Crystal record: Co2NiC (I-42m)

The starting structure is that of Fe2NiB (I-4), with Fe replaced by Co, and B replaced by C.

Method
VASP relaxed the atoms and the lattice in PBE, with PBE PAW potentials (C, Co, Ni_pv), a 520 eV cutoff, Gaussian smearing of 0.1 eV and 7×7×7 k-points along the computed cell's own vectors. The spins are collinear and spin–orbit coupling is left out, so no moment has an orbital part. An atom's moment is the part within a sphere round it, so the atoms' moments needn't add up to the cell's. In a test, such moments on V to Ni lay typically 0.2 to 0.4 μB from measured ordered moments. In a test, a search of spin orders like the one below ended with antiparallel spins for three in four known antiferromagnets, and with parallel ones for seven in eight ferromagnets.

Computing times, on virtual CPUs of a shared server
Method | k-points | Work | Runs | Total CPU time
PBE (VASP) | 7×7×7 | 1 cell of 16 atoms, relaxed | 4 | 6.5 h
A total includes any relaxation, mostly from another method's geometry, and further runs for band edges, spin states, other properties or references, whose cells and meshes can differ.

The PBE formation energy is against the pure elements, each relaxed by the same method, and has no fitted corrections. In a test on known compounds, such values lay typically 0.05 eV per atom from measured enthalpies, and over 0.18 in one case of ten.

Structure
The crystal is tetragonal, I-42m (No. 121), with a = 8.308 Å, c = 4.184 Å. These and the sites are of the conventional cell, and the computed one has 16 atoms.

Element | Site | Position | Spin moment in PBE (μB)
C | 8g | 0.2057, 1/2, 0 | −0.02
Co | 8f | 0, 0.3594, 0 | 0.57
Co | 8i | 0.0961, 0.0961, 0.2355 | 1.45
Ni | 8i | 0.3041, 0.3041, 0.2026 | 0.29

Results
Net spin moment of the 16-atom cell: PBE gives 9.03 μB
Formation energy: PBE gives 0.275 eV/atom
Volume: PBE gives 9.02 Å³ per atom

In PBE the state given has parallel spins, and no gap or one of under 0.1 eV. Its spins started with sizes of 2.5 μB on Co and 1.5 μB on Ni. The crystal was first relaxed from a start with parallel spins, and two other patterns of signs were then tried at that geometry. The first state is the one given. The nearest other had antiparallel spins that cancel, and lay 85 meV per atom of Co above it. An order that wasn't tried may lie lower. The relaxation kept the symmetry of the atoms and their starting spins. Any distortions of under 0.02 Å were then averaged out. The crystal started in the space group I-4 and ended in I-42m.

As the formation energy is positive, the crystal is unstable against its elements in this method.